HfPd2In (Fm-3m)

HfPd2In was built from HfPd2Al (Fm-3m) by replacing Al by In.

Method
Structure relaxed by PBEsol in the program VASP. Relaxed separately: the machine-learned potential PET-OMAD-S.

Computing times, on virtual CPUs of a shared Intel Xeon server
Method | k-points | One run
PBEsol (VASP) | 10×10×10 | not given
r2SCAN (GPAW) | 10×10×10 | 6 min on 2 CPUs
PET-OMAD-S | n/a | under 1 s on 1 CPU
One run is the wall time to compute the 4-atom cell from scratch, at fixed geometry with those k-points, plus any analysis of its bands, orbitals and charges, which differs between methods.

The thermal expansion is from quasi-harmonic theory to first order, for the perfect crystal. Against 85 measured crystals, PBEsol's mean coefficient was typically 8% off in insulators and 12% in metals, mostly too low, and one time in ten a quarter off or more. The phonons were computed in supercells, with k-meshes of their own and a smearing of 0.3 eV. The learned potential's expansion is only a rough guide: typically 10% off PBEsol's, and at times a third or more. A metal's electrons add a small part, which the learned potential leaves out. The heat capacity is that of harmonic phonons and any free electrons at the static lattice, with the work of expansion. Against 97 measured crystals, PBEsol's heat capacity was typically 1.5% off, and one time in ten 5% or more. The k-mesh alone can make changes of about 3% in the density of states, so its trend here is hardly resolved.

Properties
Property | Method and value
Formation energy (eV/atom) | PBEsol gives −0.720, PET-OMAD-S gives −0.717
Volume per atom (Å³) | PBEsol gives 17.15, PET-OMAD-S gives 17.21
Mean linear thermal expansion coefficient at 300 K (10⁻⁶/K) | PBEsol gives 11.8, PET-OMAD-S gives 13.3
Heat capacity at constant pressure at 300 K (J/(K·mol of atoms)) | PBEsol gives 25.3, PET-OMAD-S gives 25.1

It has no band gap in PBEsol, and the states at the Fermi level are mainly Pd d and Hf d.

Experiment
The measured lattice constant a is 6.5342 Å (Klimczuk et al., 2012; the middle of 3 reports), while PBEsol gives 6.498 Å. The measured volume per atom is 17.4 Å³ (Winterlik, 2009; one of 2 reports), while PBEsol gives 17.15 Å³.

Stability
At 0 K, PBEsol finds no imaginary vibration at the zone centre.

Structure
The crystal is cubic (Fm-3m). Its primitive cell in extended XYZ format, in Å:
4
Lattice="0 3.2492 3.2492 3.2492 0 3.2492 3.2492 3.2492 0" pbc="T T T"
In 0 0 0
Pd 1.625 1.625 1.625
Pd 4.874 4.874 4.874
Hf 3.249 3.249 3.249